Crystal record: Al5NbC6 (C2/m)

Al5NbC6 was modelled from Hf5NbC6 (C2/m; itself made from HfC by substitution) by replacing Hf by Al.

Structure relaxed by PBE in the program VASP. Relaxed separately: the machine-learned potential MACE-MPA-0.

Computing times, on virtual CPUs of a shared server
Method | k-points | One run
PBE (VASP) | 7×7×6 | 3.1 min on 1 CPU
r2SCAN (VASP) | 7×7×6 | 5.8 min on 2 CPUs
MACE-MPA-0 | n/a | under 1 s on 1 CPU
One run is the wall time to compute the 12-atom cell from scratch, at fixed geometry with those k-points, plus any analysis of its bands, orbitals and charges, which differs between methods.

The density of states is a broadened average over interpolated bands, and can be 20% or more from the value at the Fermi level itself. The formation energy's elemental references include diamond-cubic C.

data_Al5NbC6
_symmetry_space_group_name_H-M 'C2/m'
_symmetry_Int_Tables_number 12
_cell_length_a 5.281
_cell_length_b 9.164
_cell_length_c 5.275
_cell_angle_alpha 90
_cell_angle_beta 109.33
_cell_angle_gamma 90
loop_
_atom_site_label
_atom_site_fract_x
_atom_site_fract_y
_atom_site_fract_z
C1 0.2468 0.1686 0.2465
C2 0.2471 0 0.7516
Nb1 0 0.5 0.5
Al1 0 0.3335 0
Al2 0 0.1653 0.5
Al3 0 0 0

Property | PBE | MACE-MPA-0
Formation energy (eV/atom) | 0.284 | 0.258
Volume per atom (Å³) | 10.04 | 10.29
Bulk modulus (GPa) | n/a | 173
Density of states within 0.4 eV of E_F (states/eV per atom) | 0.49 | n/a

It has no band gap in PBE, and the states at the Fermi level are mainly C p.

At 0 K, MACE-MPA-0 finds no imaginary vibration at the zone centre. In PBE it is unstable against its elements.